Lu2MoWN6 (R3)

This crystal was derived from YWN3 (R3c) by replacing Y by Lu, then replacing 50% of the W by Mo in an ordered pattern.

Method
VASP relaxed the cell in HSE06, with PBE PAW potentials (N, Mo_sv, Lu, W_sv), a 520 eV cutoff, Gaussian smearing of 0.02 eV, 25% exact exchange screened at 0.2 1/Å, and energies, forces and stresses corrected to twice the k-points along each axis by r2SCAN's change. That geometry also served for mBJ (VASP). A copy was also relaxed with r2SCAN (VASP) and the machine-learned potential SevenNet-0.

Computing times, on virtual CPUs of a shared Intel Xeon server
Method | k-points | One run
HSE06 (VASP) | 3×3×3 | not given
r2SCAN (VASP) | 6×6×6 | not given
mBJ (VASP) | 6×6×6 | not given
TM (VASP) | 6×6×6 | not given
DSH (VASP) | 3×3×3 | not given
SevenNet-0 | n/a | under 1 s on 1 CPU
PBEsol+DMFT (w2dynamics) | 8×8×8 | 16 min on 8 CPUs
One run is the wall time to compute the 10-atom cell from scratch, at fixed geometry with those k-points, plus any analysis of its bands, orbitals and charges, which differs between methods. One run of DSH (VASP) leaves out the run for its permittivity. Semilocal runs correct the energies, forces and stresses of HSE06 (VASP) for a coarse k-mesh, and a single run's time leaves them out. DMFT's k-points and times are for primitive cells, which can have fewer atoms, and one run covers its bands and all the iterations of its loop.

Spin-orbit coupling is left out of the properties listed below, though the crystal holds W. The HSE06 k-mesh is coarse, which can put its gap about 0.05 eV off.

Properties
Property | Method and value
Band gap (eV) | HSE06 gives 2.39, r2SCAN gives 1.66, mBJ gives 1.98
Formation energy (eV/atom) | HSE06 gives −0.931, r2SCAN gives −1.117, SevenNet-0 gives −0.976
Volume per atom (Å³) | HSE06 gives 12.14, r2SCAN gives 12.23, SevenNet-0 gives 12.55
Harmonic-mean electron mass (m_e) | r2SCAN gives 0.589

In HSE06 the gap is indirect; the valence edge is mainly N p. Dynamical mean-field theory (PBEsol+DMFT in w2dynamics; U = 3.7 eV and J = 0.53 eV on Mo d; a static U of 6 eV on N p; no 4f states) describes the paramagnet at 600 K. Such results depend on U and J, and a gap is typically 0.6 eV off. The paramagnet is an insulator, whose states are 2% Mo d just below the gap and 40% just above. It has a gap of about 2.0 eV and no large unscreened d moment.

Stability
At 0 K, SevenNet-0 finds it unstable against strain. Its HSE06 energy of mixing from LuWN3 and LuMoN3 in the R3c structure is +3 meV/atom.

Structure
The crystal is trigonal (R3). Its primitive cell in extended XYZ format, in Å:
10
Lattice="2.7349 1.579 4.6835 -2.7349 1.579 4.6835 0 -3.158 4.6835" pbc="T T T"
N -1.111 -1.219 5.178
N -0.5 1.572 5.178
N 1.612 -0.353 5.178
N -2.215 -0.013 7.528
N 1.119 -1.912 7.528
N 1.096 1.925 7.528
Lu 0 0 13.925
Lu 0 0 6.929
Mo 0 0 10.641
W 0 0 3.643

Lu has 6 N at 2.30 to 2.41 Å; Mo has 6 N at 1.84 to 2.28 Å; W has 6 N at 1.86 to 2.25 Å.